Relaxed structures: Mo6AlPt

One point defect at a time was put into Mo6AlPt: Mo-on-Pt antisite; C interstitial. The perfect cell has 32 atoms. Its lattice was held, and the atoms relaxed.

A neutral Mo-on-Pt antisite in Mo6AlPt (Pm-3), 32-atom cell, relaxed in PBEsol (VASP):
{"group": "Im-3", "cell": {"a": 9.887}, "sites": [["Al", "8c", 0.25, 0.25, 0.25], ["Mo", "2a", 0, 0, 0], ["Mo", "24g", 0, 0.1263, 0.2504], ["Mo", "24g", 0, 0.3726, 0.2483], ["Pt", "6b", 0, 0, 0.5]]}

A neutral C interstitial in Mo6AlPt (Pm-3), 32-atom cell, relaxed in PBEsol (VASP):
33
Lattice="4.9435 4.9435 4.9435 -4.9435 4.9435 -4.9435 -4.9435 4.9435 4.9435" pbc="T T T"
Mo -3.674 4.955 -2.465
Mo -4.921 7.409 -1.257
C -1.197 8.222 -0.726
Mo -2.463 3.728 -0.033
Pt -4.924 4.963 0.007
Mo -2.423 6.253 -0.005
Mo -7.375 8.614 -0.018
Pt 0.004 9.872 0.009
Mo -2.791 8.733 0.169
Mo 0.028 2.447 1.247
Mo -0.044 7.409 1.215
Mo -4.985 7.389 1.27
Al -2.343 2.49 2.413
Mo -3.651 4.954 2.429
Mo -1.245 4.959 2.451
Mo 1.256 4.952 2.458
Al -2.485 7.404 2.511
Mo -6.19 9.871 2.471
Mo -3.675 9.86 2.484
Mo -1.246 9.887 2.493
Al -7.386 12.344 2.472
Mo 0.009 7.427 3.645
Mo -4.644 12.199 3.555
Mo -4.953 7.402 3.684
Pt -0.097 5.019 4.923
Mo -2.532 6.195 4.945
Mo 2.474 6.269 4.93
Mo -2.437 8.618 4.951
Pt -4.915 9.863 4.951
Mo -2.433 11.127 4.953
Mo 0.051 7.416 6.119
Al -2.49 12.352 7.392
Mo -1.241 9.805 7.469
